Relaxed structures: MgNi

Films of MgNi with (10-10) faces were cut to different thicknesses. Each has the bulk's composition, and bare surfaces. The in-plane lattice was held at the bulk's, and all atoms relaxed.

The (10-10) surface of MgNi (P63/mmc), 4.3 Å film, relaxed in r2SCAN:
12
Lattice="4.9933 0 0 0 7.9239 0 0 0 16.0291" pbc="T T F"
Mg 0 0.408 6.517
Ni 2.497 1.981 6.497
Mg 0 3.554 6.517
Ni 1.108 5.943 7.654
Ni 3.885 5.943 7.654
Mg 2.497 0 8.015
Mg 2.497 3.962 8.015
Ni 1.108 1.981 8.375
Ni 3.885 1.981 8.375
Mg 0 4.37 9.512
Ni 2.497 5.943 9.532
Mg 0 7.516 9.512

The (10-10) surface of MgNi (P63/mmc), 4.3 Å film, relaxed in PBEsol:
12
Lattice="4.982 0 0 0 7.9031 0 0 0 16.0291" pbc="T T F"
Mg 0 0.404 6.515
Ni 2.491 1.976 6.499
Mg 0 3.548 6.515
Ni 1.11 5.927 7.649
Ni 3.872 5.927 7.649
Mg 2.491 0 8.015
Mg 2.491 3.952 8.015
Ni 1.11 1.976 8.38
Ni 3.872 1.976 8.38
Mg 0 4.356 9.514
Ni 2.491 5.927 9.53
Mg 0 7.499 9.514

The (10-10) surface of MgNi (P63/mmc), 8.6 Å film, relaxed in r2SCAN:
24
Lattice="4.9933 0 0 0 7.9239 0 0 0 20.3434" pbc="T T F"
Mg 0 0.482 6.606
Ni 2.497 1.981 6.598
Mg 0 3.48 6.606
Ni 1.117 5.943 7.533
Ni 3.876 5.943 7.533
Mg 2.497 3.994 7.924
Mg 2.497 7.892 7.924
Ni 1.184 1.981 8.681
Ni 3.809 1.981 8.681
Mg 0 4.512 9.526
Mg 0 7.374 9.526
Ni 2.497 5.943 9.588
Mg 2.497 0.55 10.818
Ni 0 1.981 10.755
Mg 2.497 3.412 10.818
Ni 1.312 5.943 11.662
Ni 3.681 5.943 11.662
Mg 0 0.032 12.42
Mg 0 3.93 12.42
Ni 1.379 1.981 12.81
Ni 3.614 1.981 12.81
Mg 2.497 4.444 13.737
Ni 0 5.943 13.745
Mg 2.497 7.442 13.737

The (10-10) surface of MgNi (P63/mmc), 8.6 Å film, relaxed in PBEsol:
24
Lattice="4.982 0 0 0 7.9031 0 0 0 20.3434" pbc="T T F"
Mg 0 0.472 6.603
Ni 2.491 1.976 6.606
Mg 0 3.48 6.603
Ni 1.118 5.927 7.54
Ni 3.864 5.927 7.54
Mg 2.491 3.983 7.927
Mg 2.491 7.872 7.927
Ni 1.183 1.976 8.683
Ni 3.799 1.976 8.683
Mg 0 4.5 9.527
Mg 0 7.355 9.527
Ni 2.491 5.927 9.588
Mg 2.491 0.548 10.817
Ni 0 1.976 10.755
Mg 2.491 3.403 10.817
Ni 1.308 5.927 11.66
Ni 3.674 5.927 11.66
Mg 0 0.031 12.416
Mg 0 3.92 12.416
Ni 1.373 1.976 12.803
Ni 3.609 1.976 12.803
Mg 2.491 4.423 13.74
Ni 0 5.927 13.737
Mg 2.491 7.431 13.74

The (10-10) surface of MgNi (P63/mmc), 12.9 Å film, relaxed in r2SCAN:
36
Lattice="4.9933 0 0 0 7.9239 0 0 0 24.6576" pbc="T T F"
Mg 0 0.495 6.597
Ni 2.497 1.981 6.601
Mg 0 3.467 6.597
Ni 1.124 5.943 7.483
Ni 3.869 5.943 7.483
Mg 2.497 3.986 7.937
Mg 2.497 7.9 7.937
Ni 1.186 1.981 8.706
Ni 3.808 1.981 8.706
Mg 0 4.514 9.496
Ni 2.497 5.943 9.548
Mg 0 7.372 9.496
Ni 0 1.981 10.769
Mg 2.497 0.57 10.874
Mg 2.497 3.392 10.874
Ni 1.322 5.943 11.603
Ni 3.671 5.943 11.603
Mg 0 0 12.329
Mg 0 3.962 12.329
Ni 1.322 1.981 13.054
Ni 3.671 1.981 13.054
Mg 2.497 4.532 13.784
Mg 2.497 7.354 13.784
Ni 0 5.943 13.888
Ni 2.497 1.981 15.109
Mg 0 0.552 15.161
Mg 0 3.41 15.161
Ni 1.186 5.943 15.951
Ni 3.808 5.943 15.951
Mg 2.497 0.024 16.721
Mg 2.497 3.938 16.721
Ni 1.124 1.981 17.175
Ni 3.869 1.981 17.175
Mg 0 4.456 18.061
Ni 2.497 5.943 18.057
Mg 0 7.429 18.061

The (10-10) surface of MgNi (P63/mmc), 12.9 Å film, relaxed in PBEsol:
36
Lattice="4.982 0 0 0 7.9031 0 0 0 24.6576" pbc="T T F"
Mg 0 0.484 6.6
Ni 2.491 1.976 6.618
Mg 0 3.467 6.6
Ni 1.125 5.927 7.497
Ni 3.857 5.927 7.497
Mg 2.491 3.976 7.946
Mg 2.491 7.879 7.946
Ni 1.184 1.976 8.715
Ni 3.798 1.976 8.715
Mg 0 4.501 9.502
Mg 0 7.354 9.502
Ni 2.491 5.927 9.557
Ni 0 1.976 10.778
Mg 2.491 0.567 10.877
Mg 2.491 3.384 10.877
Ni 1.315 5.927 11.61
Ni 3.666 5.927 11.61
Mg 0 0 12.329
Mg 0 3.952 12.329
Ni 1.315 1.976 13.048
Ni 3.666 1.976 13.048
Mg 2.491 4.519 13.781
Mg 2.491 7.336 13.781
Ni 0 5.927 13.88
Ni 2.491 1.976 15.101
Mg 0 0.549 15.155
Mg 0 3.402 15.155
Ni 1.184 5.927 15.943
Ni 3.798 5.927 15.943
Mg 2.491 0.024 16.711
Mg 2.491 3.927 16.711
Ni 1.125 1.976 17.16
Ni 3.857 1.976 17.16
Ni 2.491 5.927 18.04
Mg 0 4.436 18.058
Mg 0 7.419 18.058
